Computed properties of Nb3VGa2C2 (P3m1)

The starting structure is a calculated one from the Open Quantum Materials Database.

Structure relaxed by r2SCAN in our DFT code. Also run on that structure: the hybrid HSE06 (our DFT code). Relaxed separately: PBEsol (our DFT code) and the machine-learned potential MACE-MPA-0.

Computing times, on virtual CPUs of a shared AMD EPYC server
Method | k-points | One run
r2SCAN (our DFT code) | 15×15×3 | 71 s on 1 CPU
r2SCAN (VASP) | 15×15×3 | not given
PBEsol (our DFT code) | 15×15×3 | 45 s on 1 CPU
r2SCAN+D3(BJ) (our DFT code) | 15×15×3 | 47 s on 1 CPU
mBEEF (VASP) | 15×15×3 | not given
HSE06 (our DFT code) | 14×14×3 | 63 s on 8 CPUs
MACE-MPA-0 | n/a | under 1 s on 1 CPU
One run is the wall time to compute the 8-atom cell from scratch, at fixed geometry with those k-points, plus any analysis of its bands, orbitals and charges, which differs between methods.

The formation energy's elemental references include diamond-cubic C. HSE06 tends to make a metal's bands too wide and its moments too large, so a GGA is often nearer to measurement. The density of states is a broadened average over interpolated bands, and can be 20% or more from the value at the Fermi level itself.

Trigonal, P3m1 (No. 156), with a = 3.089 Å, c = 13.366 Å
C 1c (2/3, 1/3, 0.5787), 1c (2/3, 1/3, 0.0946)
V 1b (1/3, 2/3, 0.1697)
Ga 1a (0, 0, 0.3216), 1b (1/3, 2/3, 0.8356)
Nb 1a (0, 0, 0.9997), 1a (0, 0, 0.6719), 1b (1/3, 2/3, 0.4855)

At 0 K, PBEsol finds no imaginary vibration at the zone centre.

Property | r2SCAN | HSE06 | PBEsol | MACE-MPA-0
Formation energy (eV/atom) | −0.607 | n/a | −0.589 | −0.543
Volume per atom (Å³) | 13.81 | n/a | 13.56 | 14.03
Bulk modulus (GPa) | n/a | n/a | 190 | 167
Density of states at E_F (states/eV per atom) | 0.47 | 0.38 | 0.48 | n/a
Shear modulus (GPa) | n/a | n/a | 117 | 84
Debye temperature from elasticity (K) | n/a | n/a | 546 | 468
Highest phonon at Γ (cm⁻¹) | n/a | n/a | 670 | 543

It has no band gap in r2SCAN, and the states at the Fermi level are mainly Nb d and V d. It has none in HSE06 either.